Relaxed structures: TiV2Ga3

A uniaxial stress strained TiV2Ga3 along [010]. Positive strain is tensile. Indices refer to the conventional cell of the ordered crystal (Cmmm). On the tetragonal axes of the simpler crystal in which Ti and V aren't told apart, [010] is of the type <110>. The atoms and the rest of the lattice relaxed, so that the only stress is the imposed one.

TiV2Ga3 (Cmmm), relaxed in LDA (GPAW):
{"group": "Cmmm", "cell": {"a": 3.753, "b": 11.139, "c": 3.924}, "sites": [["Ga", "2c", 0, 0.5, 0.5], ["Ga", "4j", 0, 0.1677, 0.5], ["Ti", "2a", 0, 0, 0], ["V", "4i", 0, 0.3265, 0]]}

TiV2Ga3 (Cmmm), relaxed in r2SCAN+SOC (our DFT code):
{"group": "Cmmm", "cell": {"a": 3.79, "b": 11.298, "c": 3.994}, "sites": [["Ga", "2c", 0, 0.5, 0.5], ["Ga", "4j", 0, 0.168, 0.5], ["Ti", "2a", 0, 0, 0], ["V", "4i", 0, 0.3269, 0]]}

TiV2Ga3 (Cmmm), -2.4% uniaxial strain along [010], relaxed in r2SCAN (our DFT code):
{"group": "Cmmm", "cell": {"a": 3.844, "b": 11.029, "c": 4.014}, "sites": [["Ga", "2c", 0, 0.5, 0.5], ["Ga", "4j", 0, 0.1681, 0.5], ["Ti", "2a", 0, 0, 0], ["V", "4i", 0, 0.3268, 0]]}

TiV2Ga3 (Cmmm), -2.4% uniaxial strain along [010], relaxed in PBEsol (our DFT code):
{"group": "Cmmm", "cell": {"a": 3.831, "b": 10.953, "c": 3.983}, "sites": [["Ga", "2c", 0, 0.5, 0.5], ["Ga", "4j", 0, 0.1678, 0.5], ["Ti", "2a", 0, 0, 0], ["V", "4i", 0, 0.3262, 0]]}

TiV2Ga3 (Cmmm), -2.4% uniaxial strain along [010], relaxed in r2SCAN+SOC (our DFT code):
{"group": "Cmmm", "cell": {"a": 3.842, "b": 11.027, "c": 4.014}, "sites": [["Ga", "2c", 0, 0.5, 0.5], ["Ga", "4j", 0, 0.1681, 0.5], ["Ti", "2a", 0, 0, 0], ["V", "4i", 0, 0.3267, 0]]}

TiV2Ga3 (Cmmm), -2.4% uniaxial strain along [010], relaxed in HSE06 (our DFT code):
{"group": "Cmmm", "cell": {"a": 3.833, "b": 11.01, "c": 4.037}, "sites": [["Ga", "2c", 0, 0.5, 0.5], ["Ga", "4j", 0, 0.1684, 0.5], ["Ti", "2a", 0, 0, 0], ["V", "4i", 0, 0.3272, 0]]}

TiV2Ga3 (Cmmm), -1.2% uniaxial strain along [010], relaxed in r2SCAN (our DFT code):
{"group": "Cmmm", "cell": {"a": 3.818, "b": 11.165, "c": 4.003}, "sites": [["Ga", "2c", 0, 0.5, 0.5], ["Ga", "4j", 0, 0.1681, 0.5], ["Ti", "2a", 0, 0, 0], ["V", "4i", 0, 0.3269, 0]]}

TiV2Ga3 (Cmmm), -1.2% uniaxial strain along [010], relaxed in PBEsol (our DFT code):
{"group": "Cmmm", "cell": {"a": 3.804, "b": 11.087, "c": 3.972}, "sites": [["Ga", "2c", 0, 0.5, 0.5], ["Ga", "4j", 0, 0.1678, 0.5], ["Ti", "2a", 0, 0, 0], ["V", "4i", 0, 0.3264, 0]]}

TiV2Ga3 (Cmmm), -1.2% uniaxial strain along [010], relaxed in r2SCAN+SOC (our DFT code):
{"group": "Cmmm", "cell": {"a": 3.816, "b": 11.162, "c": 4.004}, "sites": [["Ga", "2c", 0, 0.5, 0.5], ["Ga", "4j", 0, 0.1681, 0.5], ["Ti", "2a", 0, 0, 0], ["V", "4i", 0, 0.3268, 0]]}

TiV2Ga3 (Cmmm), -1.2% uniaxial strain along [010], relaxed in HSE06 (our DFT code):
{"group": "Cmmm", "cell": {"a": 3.806, "b": 11.145, "c": 4.028}, "sites": [["Ga", "2c", 0, 0.5, 0.5], ["Ga", "4j", 0, 0.1684, 0.5], ["Ti", "2a", 0, 0, 0], ["V", "4i", 0, 0.3272, 0]]}

TiV2Ga3 (Cmmm), +1.2% uniaxial strain along [010], relaxed in r2SCAN (our DFT code):
{"group": "Cmmm", "cell": {"a": 3.766, "b": 11.436, "c": 3.985}, "sites": [["Ga", "2c", 0, 0.5, 0.5], ["Ga", "4j", 0, 0.168, 0.5], ["Ti", "2a", 0, 0, 0], ["V", "4i", 0, 0.3271, 0]]}

TiV2Ga3 (Cmmm), +1.2% uniaxial strain along [010], relaxed in PBEsol (our DFT code):
{"group": "Cmmm", "cell": {"a": 3.75, "b": 11.357, "c": 3.953}, "sites": [["Ga", "2c", 0, 0.5, 0.5], ["Ga", "4j", 0, 0.1678, 0.5], ["Ti", "2a", 0, 0, 0], ["V", "4i", 0, 0.3268, 0]]}

TiV2Ga3 (Cmmm), +1.2% uniaxial strain along [010], relaxed in r2SCAN+SOC (our DFT code):
{"group": "Cmmm", "cell": {"a": 3.765, "b": 11.433, "c": 3.986}, "sites": [["Ga", "2c", 0, 0.5, 0.5], ["Ga", "4j", 0, 0.168, 0.5], ["Ti", "2a", 0, 0, 0], ["V", "4i", 0, 0.3271, 0]]}

TiV2Ga3 (Cmmm), +1.2% uniaxial strain along [010], relaxed in HSE06 (our DFT code):
{"group": "Cmmm", "cell": {"a": 3.753, "b": 11.416, "c": 4.012}, "sites": [["Ga", "2c", 0, 0.5, 0.5], ["Ga", "4j", 0, 0.1683, 0.5], ["Ti", "2a", 0, 0, 0], ["V", "4i", 0, 0.3274, 0]]}

TiV2Ga3 (Cmmm), +2.4% uniaxial strain along [010], relaxed in r2SCAN (our DFT code):
{"group": "Cmmm", "cell": {"a": 3.741, "b": 11.571, "c": 3.977}, "sites": [["Ga", "2c", 0, 0.5, 0.5], ["Ga", "4j", 0, 0.168, 0.5], ["Ti", "2a", 0, 0, 0], ["V", "4i", 0, 0.3272, 0]]}

TiV2Ga3 (Cmmm), +2.4% uniaxial strain along [010], relaxed in PBEsol (our DFT code):
{"group": "Cmmm", "cell": {"a": 3.723, "b": 11.491, "c": 3.946}, "sites": [["Ga", "2c", 0, 0.5, 0.5], ["Ga", "4j", 0, 0.1678, 0.5], ["Ti", "2a", 0, 0, 0], ["V", "4i", 0, 0.327, 0]]}

TiV2Ga3 (Cmmm), +2.4% uniaxial strain along [010], relaxed in LDA (GPAW):
{"group": "Cmmm", "cell": {"a": 3.698, "b": 11.407, "c": 3.908}, "sites": [["Ga", "2c", 0, 0.5, 0.5], ["Ga", "4j", 0, 0.1677, 0.5], ["Ti", "2a", 0, 0, 0], ["V", "4i", 0, 0.327, 0]]}

TiV2Ga3 (Cmmm), +2.4% uniaxial strain along [010], relaxed in r2SCAN+SOC (our DFT code):
{"group": "Cmmm", "cell": {"a": 3.74, "b": 11.569, "c": 3.978}, "sites": [["Ga", "2c", 0, 0.5, 0.5], ["Ga", "4j", 0, 0.168, 0.5], ["Ti", "2a", 0, 0, 0], ["V", "4i", 0, 0.3272, 0]]}

TiV2Ga3 (Cmmm), +2.4% uniaxial strain along [010], relaxed in MS-PBEl (VASP):
{"group": "Cmmm", "cell": {"a": 3.773, "b": 11.612, "c": 3.975}, "sites": [["Ga", "2c", 0, 0.5, 0.5], ["Ga", "4j", 0, 0.1682, 0.5], ["Ti", "2a", 0, 0, 0], ["V", "4i", 0, 0.3273, 0]]}

TiV2Ga3 (Cmmm), +2.4% uniaxial strain along [010], relaxed in HSE06 (our DFT code):
{"group": "Cmmm", "cell": {"a": 3.728, "b": 11.551, "c": 4.006}, "sites": [["Ga", "2c", 0, 0.5, 0.5], ["Ga", "4j", 0, 0.1683, 0.5], ["Ti", "2a", 0, 0, 0], ["V", "4i", 0, 0.3275, 0]]}

TiV2Ga3 (Cmmm), +2.4% uniaxial strain along [010], other dimensions held, relaxed in r2SCAN (our DFT code):
{"group": "Cmmm", "cell": {"a": 3.792, "b": 11.571, "c": 3.993}, "sites": [["Ga", "2c", 0, 0.5, 0.5], ["Ga", "4j", 0, 0.1681, 0.5], ["Ti", "2a", 0, 0, 0], ["V", "4i", 0, 0.3269, 0]]}

TiV2Ga3 (Cmmm), +2.4% uniaxial strain along [010], other dimensions held, relaxed in PBEsol (our DFT code):
{"group": "Cmmm", "cell": {"a": 3.776, "b": 11.491, "c": 3.962}, "sites": [["Ga", "2c", 0, 0.5, 0.5], ["Ga", "4j", 0, 0.1679, 0.5], ["Ti", "2a", 0, 0, 0], ["V", "4i", 0, 0.3265, 0]]}

TiV2Ga3 (Cmmm), +2.4% uniaxial strain along [010], other dimensions held, relaxed in r2SCAN+SOC (our DFT code):
{"group": "Cmmm", "cell": {"a": 3.791, "b": 11.569, "c": 3.994}, "sites": [["Ga", "2c", 0, 0.5, 0.5], ["Ga", "4j", 0, 0.1681, 0.5], ["Ti", "2a", 0, 0, 0], ["V", "4i", 0, 0.3268, 0]]}

TiV2Ga3 (Cmmm), +2.4% uniaxial strain along [010], other dimensions held, relaxed in HSE06 (our DFT code):
{"group": "Cmmm", "cell": {"a": 3.78, "b": 11.551, "c": 4.019}, "sites": [["Ga", "2c", 0, 0.5, 0.5], ["Ga", "4j", 0, 0.1684, 0.5], ["Ti", "2a", 0, 0, 0], ["V", "4i", 0, 0.3272, 0]]}
